TaNbS4 (P63/mmc)

The starting structure is that of NbSe2 (P6_3/mmc), with Se replaced by S and half of the Nb replaced by Ta in one ordered arrangement.

How was it computed?
We optimised the atoms and lattice with plane-wave PBE+D3(BJ) in GPAW, keeping the symmetry.

Computing times, on virtual CPUs of a shared server
Method | k-points | One run
PBE+D3(BJ) (GPAW) | 12×12×2 | 62 s on 8 CPUs
LAK (VASP) | 12×12×2 | not given
One run is the wall time to compute the 12-atom cell from scratch, at fixed geometry with those k-points, plus any analysis of its bands, orbitals and charges, which differs between methods.

The density of states is a broadened average over interpolated bands, and can be 20% or more from the value at the Fermi level itself. The formation energy's elemental references include the S8 molecule. The k-mesh alone can make changes of about 3% in the density of states, so its trend here is hardly resolved.

Where are the atoms?
data_TaNbS4
_symmetry_space_group_name_H-M 'P63/mmc'
_symmetry_Int_Tables_number 194
_cell_length_a 3.311
_cell_length_b 3.311
_cell_length_c 22.991
_cell_angle_alpha 90
_cell_angle_beta 90
_cell_angle_gamma 120
loop_
_atom_site_label
_atom_site_fract_x
_atom_site_fract_y
_atom_site_fract_z
S1 0.3333 0.6667 0.0676
S2 0.6667 0.3333 0.1821
Nb1 0 0 0
Ta1 0 0 0.25

What does the calculation predict?
Method | Formation energy (eV/atom) | Density of states within 0.4 eV of E_F (states/eV per atom)
PBE+D3(BJ) | −1.182 | 0.55

What has been measured?
A sample of this composition has been made, with a cell that fits R3m (Hotje et al., 2005).